Relaxed structures: CuSbTe2

Hydrostatic pressure was applied to CuSbTe2. The atoms and the lattice relaxed at each pressure.

CuSbTe2 (R3m), at 2 GPa, relaxed in PBE (VASP):
{"group": "R3m", "cell": {"a": 4.323, "c": 22.937}, "sites": [["Cu", "3a", 0, 0, 0.4894], ["Sb", "3a", 0, 0, 0.0129], ["Te", "3a", 0, 0, 0.143], ["Te", "3a", 0, 0, 0.6047]]}

CuSbTe2 (R3m), at 4 GPa, relaxed in PBE (VASP):
{"group": "R3m", "cell": {"a": 3.863, "c": 22.739}, "sites": [["Cu", "3a", 0, 0, 0.5609], ["Sb", "3a", 0, 0, 0.9676], ["Te", "3a", 0, 0, 0.3904], ["Te", "3a", 0, 0, 0.8311]]}

CuSbTe2 (R3m), at 6 GPa, relaxed in PBE (VASP):
{"group": "R3m", "cell": {"a": 3.808, "c": 22.702}, "sites": [["Cu", "3a", 0, 0, 0.5615], ["Sb", "3a", 0, 0, 0.9673], ["Te", "3a", 0, 0, 0.3908], ["Te", "3a", 0, 0, 0.8304]]}
